Relaxed structures: LiTaO3

Superlattices of LiTaO3 and LiNbO3 were built with (0001) interfaces. Each has n planes of Ta and then n of Nb, and n was varied. Each stands free: its atoms and lattice relaxed, so the two kinds of layer share one in-plane lattice. The two pure crystals are given unstrained, in the same structure.

LiTaO3 (R3c), relaxed in AM05 (VASP):
{"group": "R3c", "cell": {"a": 5.162, "c": 13.795}, "sites": [["Li", "6a", 0, 0, 0.2181], ["O", "18b", 0.01, 0.3841, 0.2642], ["Ta", "6a", 0, 0, 0.0011]]}

LiTaO3 (R3c), relaxed in vdW-DF-C09 (SIESTA):
{"group": "R3c", "cell": {"a": 5.16, "c": 13.742}, "sites": [["Li", "6a", 0, 0, 0.2813], ["O", "18b", 0.0481, 0.3444, 0.0691], ["Ta", "6a", 0, 0, 0.4996]]}

Li2TaNbO6 (R3), 1 + 1 superlattice, relaxed in PBEsol (Quantum ESPRESSO):
{"group": "R3", "cell": {"a": 5.127, "c": 13.773}, "sites": [["Li", "3a", 0, 0, 0.2147], ["Li", "3a", 0, 0, 0.7179], ["Nb", "3a", 0, 0, 0.9989], ["O", "9b", 0.0106, 0.6303, 0.7656], ["O", "9b", 0.0108, 0.3812, 0.2653], ["Ta", "3a", 0, 0, 0.4994]]}

Li2TaNbO6 (R3), 1 + 1 superlattice, relaxed in AM05 (VASP):
{"group": "R3", "cell": {"a": 5.17, "c": 13.882}, "sites": [["Li", "3a", 0, 0, 0.2815], ["Li", "3a", 0, 0, 0.786], ["Nb", "3a", 0, 0, 0.0014], ["O", "9b", 0.0479, 0.7052, 0.5673], ["O", "9b", 0.0499, 0.3452, 0.0683], ["Ta", "3a", 0, 0, 0.5005]]}

Li2TaNbO6 (R3), 1 + 1 superlattice, relaxed in vdW-DF-C09 (SIESTA):
{"group": "R3", "cell": {"a": 5.157, "c": 13.775}, "sites": [["Li", "3a", 0, 0, 0.2811], ["Li", "3a", 0, 0, 0.784], ["Nb", "3a", 0, 0, 0.0013], ["O", "9b", 0.0468, 0.7021, 0.568], ["O", "9b", 0.0475, 0.3449, 0.0683], ["Ta", "3a", 0, 0, 0.5009]]}

Li2TaNbO6 (R3), 2 + 2 superlattice, relaxed in PBEsol (Quantum ESPRESSO):
{"group": "R3", "cell": {"a": 5.127, "c": 27.544}, "sites": [["Li", "3a", 0, 0, 0.1427], ["Li", "3a", 0, 0, 0.3921], ["Li", "3a", 0, 0, 0.6409], ["Li", "3a", 0, 0, 0.8914], ["Nb", "3a", 0, 0, 0.0006], ["Nb", "3a", 0, 0, 0.2505], ["O", "9b", 0.0102, 0.3801, 0.6174], ["O", "9b", 0.0103, 0.6303, 0.8672], ["O", "9b", 0.011, 0.6296, 0.3674], ["O", "9b", 0.0112, 0.3814, 0.1172], ["Ta", "3a", 0, 0, 0.5003], ["Ta", "3a", 0, 0, 0.7503]]}

Li2TaNbO6 (R3), 2 + 2 superlattice, relaxed in AM05 (VASP):
{"group": "R3", "cell": {"a": 5.17, "c": 27.762}, "sites": [["Li", "3a", 0, 0, 0.143], ["Li", "3a", 0, 0, 0.3926], ["Li", "3a", 0, 0, 0.6408], ["Li", "3a", 0, 0, 0.891], ["Nb", "3a", 0, 0, 0.0009], ["Nb", "3a", 0, 0, 0.2505], ["O", "9b", 0.0091, 0.6279, 0.8668], ["O", "9b", 0.0105, 0.3802, 0.6173], ["O", "9b", 0.0107, 0.3843, 0.1172], ["O", "9b", 0.0121, 0.6288, 0.3677], ["Ta", "3a", 0, 0, 0.5], ["Ta", "3a", 0, 0, 0.7505]]}

Li2TaNbO6 (R3), 2 + 2 superlattice, relaxed in vdW-DF-C09 (SIESTA):
{"group": "R3", "cell": {"a": 5.157, "c": 27.546}, "sites": [["Li", "3a", 0, 0, 0.109], ["Li", "3a", 0, 0, 0.3596], ["Li", "3a", 0, 0, 0.6085], ["Li", "3a", 0, 0, 0.858], ["Nb", "3a", 0, 0, 0.7494], ["Nb", "3a", 0, 0, 0.9993], ["O", "9b", 0.0464, 0.7022, 0.466], ["O", "9b", 0.0469, 0.3443, 0.7158], ["O", "9b", 0.0474, 0.3452, 0.216], ["O", "9b", 0.0478, 0.7026, 0.9658], ["Ta", "3a", 0, 0, 0.2495], ["Ta", "3a", 0, 0, 0.4996]]}

LiNbO3 (R3c), relaxed in AM05 (VASP):
{"group": "R3c", "cell": {"a": 5.179, "c": 13.975}, "sites": [["Li", "6a", 0, 0, 0.2146], ["Nb", "6a", 0, 0, 0.497], ["O", "18b", 0.011, 0.38, 0.2667]]}

LiNbO3 (R3c), relaxed in vdW-DF-C09 (SIESTA):
{"group": "R3c", "cell": {"a": 5.156, "c": 13.804}, "sites": [["Li", "6a", 0, 0, 0.2837], ["Nb", "6a", 0, 0, 0.0028], ["O", "18b", 0.046, 0.3451, 0.0672]]}
